Orthorhombic Nd2Mn2SiS8 from first principles

The starting structure is that of La2Ga2GeS8 (Cmc21), with La replaced by Nd, Ga replaced by Mn, and Ge replaced by Si.

VASP relaxed the atoms and the lattice in PBE, with PBE PAW potentials (Si, S, Mn_pv, Nd_3), a 520 eV cutoff, Gaussian smearing of 0.05 eV and 4×4×2 k-points along the computed cell's own vectors. The spins are collinear and spin–orbit coupling is left out, so no moment has an orbital part. An atom's moment is the part within a sphere round it, so the atoms' moments needn't add up to the cell's. In a test, such moments on V to Ni lay typically 0.2 to 0.4 μB from measured ordered moments. In a test, a search of spin orders like the one below ended with antiparallel spins for three in four known antiferromagnets, and with parallel ones for seven in eight ferromagnets.

Computing times, on virtual CPUs of a shared server
Method | k-points | Work | Runs | Total CPU time
PBE (VASP) | 4×4×2 | 1 cell of 26 atoms, relaxed | 6 | 5.4 h
A total includes any relaxation, mostly from another method's geometry, and further runs for band edges, spin states, other properties or references, whose cells and meshes can differ.

The atoms moved far, or the cell changed much in shape, as it relaxed. So its bonds may not be those of the starting structure. The 4f electrons of Nd are frozen in the core, as in Nd³⁺, so no computed moment includes theirs. By Hund's rules the free ion has 3.27 μB, from spin and orbit together, and a crystal's field can lower that. The PBE formation energy is against the pure elements, each relaxed by the same method. It includes the fitted corrections of Wang et al. (2021) that the Materials Project uses: −0.503 eV for each S. In a test on known compounds, such values lay typically 0.05 eV per atom from measured enthalpies, and over 0.18 in one case of ten. It doesn't show whether the crystal is stable against other compounds.

Net spin moment of the 26-atom cell, without the 4f electrons of Nd: PBE gives 16.26 μB
Formation energy: PBE gives −1.396 eV/atom
Volume: PBE gives 20.91 Å³ per atom

In PBE the state given has parallel spins, and no gap or one of under 0.1 eV. Its spins started with sizes of 5 μB on Mn. The crystal was first relaxed from a start with parallel spins, and two other patterns of signs were then tried at that geometry. The first state is the one given. The nearest other had antiparallel spins that cancel, and lay 68 meV per atom of Mn above it. An order that wasn't tried may lie lower. The relaxation kept the symmetry of the atoms and their starting spins. Any distortions of under 0.02 Å were then averaged out. The crystal started in the space group Cmc21 and ended in Cmcm.

The crystal is orthorhombic, Cmcm (No. 63), with a = 20.260 Å, b = 5.472 Å, c = 9.809 Å. These and the sites are of the conventional cell, and the computed one has 26 atoms.

Element | Site | Position | Spin moment in PBE, without the 4f electrons of Nd (μB)
Si | 4c | 0, 0.4604, 1/4 | 0.02
S | 8g | 0.1956, 0.0743, 1/4 | 0.02
S | 8g | 0.4173, 0.2100, 1/4 | −0.02
S | 8e | 0.3217, 0, 0 | 0.00
S | 8f | 0, 0.2355, 0.0771 | 0.00
Mn | 8g | 0.3121, 0.0127, 1/4 | 3.71
Nd | 8e | 0.1219, 0, 0 | 0.02